Crystal record: LiAg2SbSe4 (I-4)

The starting structure is a calculated one from the Alexandria database (agm004786437).

How was it computed?
r2SCAN: meta-GGA DFT (VASP), gave the structure
G0W0@r2SCAN: many-body GW (VASP), at the r2SCAN geometry

Computing times, on virtual CPUs of a shared Intel Xeon server
Method | k-points | One run
r2SCAN (VASP) | 8×8×8 | not given
r2SCAN (GPAW) | 8×8×8 | 5.6 min on 8 CPUs
HSE06 (VASP) | 5×5×5 | not given
r2SCAN0 (VASP) | 3×3×3 | not given
G0W0@r2SCAN (VASP) | 3×3×3 | not given
evGW0@r2SCAN (VASP) | 3×3×3 | not given
One run is the wall time to compute the 8-atom cell from scratch, at fixed geometry with those k-points, plus any analysis of its bands, orbitals and charges, which differs between methods. Semilocal runs correct the energies, forces and stresses of r2SCAN0 (VASP) for a coarse k-mesh, and a single run's time leaves them out.

The G0W0@r2SCAN gap is rough, as its basis and k-mesh aren't fully converged. Spin-orbit coupling is left out of the properties listed below, though the crystal holds Sb.

Where are the atoms?
The crystal is tetragonal (I-4). Its primitive cell in JSON:
{"lattice_angstrom": [[-3.0187, 3.0187, 5.8543], [3.0187, -3.0187, 5.8543], [3.0187, 3.0187, -5.8543]], "species": ["Li", "Se", "Se", "Se", "Se", "Ag", "Ag", "Sb"], "fractional": [[0.0, 0.0, 0.0], [0.6441, 0.1303, 0.0217], [0.8697, 0.8915, 0.5139], [0.1085, 0.6224, 0.9783], [0.3776, 0.3559, 0.4861], [0.5, 0.5, 0.0], [0.25, 0.75, 0.5], [0.75, 0.25, 0.5]]}

What does the calculation predict?
Property | r2SCAN | G0W0@r2SCAN
Band gap (eV) | 0.59 | 1.17
Formation energy (eV/atom) | −0.410 | n/a
Volume per atom (Å³) | 26.67 | n/a
Harmonic-mean electron mass (m_e) | 0.140 | n/a

In r2SCAN the gap is direct; the valence edge is mainly Se p and Ag d. The self-consistent evGW0@r2SCAN in the program VASP gives a band gap of 1.27 eV. r2SCAN0 typically makes a semiconductor's gap 0.7 eV too wide. The hybrid r2SCAN0 in the program VASP disagrees on the band gap, giving 2.20 eV. Local-orbital PBEsol in the program SIESTA disagrees on the band gap, giving 0.02 eV.

What is known of its stability?
At 0 K, the machine-learned potential PET-MAD-S 1.6 finds no imaginary vibration in a supercell of 64 atoms.